Relaxed structures: Al7Te10

One point defect at a time was put into Al7Te10: Al vacancy (site 1 of 3); Te vacancy (site 1 of 5); Li interstitial. The perfect cell has 34 atoms. Its lattice was held, and the atoms relaxed.

Al7Te10 (R32), relaxed in PBEsol (VASP):
{"group": "R32", "cell": {"a": 14.414, "c": 17.89}, "sites": [["Al", "6c", 0, 0, 0.428], ["Al", "18f", 0.0056, 0.5911, 0.2492], ["Al", "18f", 0.0782, 0.8846, 0.7706], ["Te", "6c", 0, 0, 0.1672], ["Te", "9d", 0, 0.8273, 0], ["Te", "9e", 0, 0.4123, 0.5], ["Te", "18f", 0.0313, 0.562, 0.8945], ["Te", "18f", 0.055, 0.1921, 0.6293]]}

A neutral Al vacancy (site 1 of 3) in Al7Te10 (R32), 34-atom cell, relaxed in PBEsol (VASP):
33
Lattice="7.2069 4.1609 5.9633 -7.2069 4.1609 5.9633 0 -8.3218 5.9633" pbc="T T T"
Te -0.007 0.192 2.925
Al 0.469 -2.232 3.953
Al 1.882 1.617 4.129
Al -2.251 0.823 4.199
Te 1.24 -6.097 5.912
Te 4.68 4.121 5.952
Te -0.567 -2.451 6.404
Te 2.334 0.689 6.581
Te -1.721 1.649 6.66
Al 1.314 -4.03 7.432
Al 2.868 3.129 7.49
Al -4.024 0.707 7.578
Al 0.001 -0.134 7.657
Te 3.595 -2.746 7.875
Te -4.127 -1.83 7.91
Te 0.581 4.445 7.9
Te 6.688 0.522 7.957
Te -3.073 5.295 8.94
Te -3.692 -5.37 9.745
Te 0.579 -4.406 10.004
Te -4.099 1.755 10.03
Te 3.62 2.693 10.026
Al -4.145 -0.931 10.339
Al 0.01 -0.075 10.268
Al 2.873 -3.114 10.421
Al 1.213 3.799 10.428
Te -1.804 -1.717 11.35
Te 2.377 -0.727 11.405
Te -0.6 2.228 11.354
Te 1.254 5.975 12.022
Al -2.162 -0.831 13.833
Al 1.662 -1.457 13.877
Te -0.029 0.254 14.806

A neutral Te vacancy (site 1 of 5) in Al7Te10 (R32), 34-atom cell, relaxed in PBEsol (VASP):
33
Lattice="7.2069 4.1609 5.9633 -7.2069 4.1609 5.9633 0 -8.3218 5.9633" pbc="T T T"
Te -0.133 -0.044 3.078
Al -2.634 0.696 3.961
Al 0.287 -2.451 4.115
Al 1.847 1.446 4.231
Te 1.228 -6.167 5.963
Te 4.728 4.105 6.004
Te -1.853 1.561 6.442
Te -0.574 -2.43 6.632
Te 2.366 0.81 6.813
Al 1.271 -4.12 7.507
Al -4.164 0.924 7.506
Al -0.06 -0.012 7.643
Al 2.904 3.317 7.626
Te 3.586 -2.844 7.898
Te -4.243 -1.718 7.894
Te 0.632 4.638 7.851
Te -3.002 -5.257 8.909
Te 5.96 0.02 8.886
Te -3.108 5.163 8.981
Te 0.626 -4.522 10.076
Te -4.253 1.712 10.061
Al -0.002 -0.01 10.213
Al 1.812 4.132 10.237
Al 2.891 -3.16 10.477
Al -4.176 -0.937 10.453
Te -0.187 2.499 11.095
Te 2.396 -0.66 11.202
Te -1.78 -1.676 11.323
Te 1.308 6.083 11.869
Al 1.917 -1.354 13.726
Al 0.309 2.464 13.715
Al -2.277 -0.967 13.845
Te -0.026 0.065 14.872

A neutral Li interstitial in Al7Te10 (R32), 34-atom cell, relaxed in PBEsol (VASP):
{"group": "C2", "cell": {"a": 14.543, "b": 14.414, "c": 10.238, "beta": 90.72}, "sites": [["Al", "4c", 0.0429, 0.2141, 0.3478], ["Al", "4c", 0.0436, 0.7022, 0.8335], ["Al", "4c", 0.0729, 0.5068, 0.4325], ["Al", "4c", 0.133, 0.0177, 0.5765], ["Al", "4c", 0.215, 0.6349, 0.1158], ["Al", "4c", 0.2288, 0.3467, 0.1551], ["Al", "4c", 0.2469, 0.5906, 0.7489], ["Li", "2a", 0, 0.218, 0], ["Te", "2a", 0, 0.828, 0], ["Te", "2b", 0, 0.9118, 0.5], ["Te", "4c", 0.0589, 0.3815, 0.2385], ["Te", "4c", 0.0797, 0.0843, 0.1824], ["Te", "4c", 0.1042, 0.6691, 0.3148], ["Te", "4c", 0.1207, 0.5476, 0.9279], ["Te", "4c", 0.1321, 0.2033, 0.5761], ["Te", "4c", 0.1671, 0.9986, 0.8328], ["Te", "4c", 0.1759, 0.7509, 0.6661], ["Te", "4c", 0.1902, 0.2857, 0.9209], ["Te", "4c", 0.2251, 0.4601, 0.566]]}
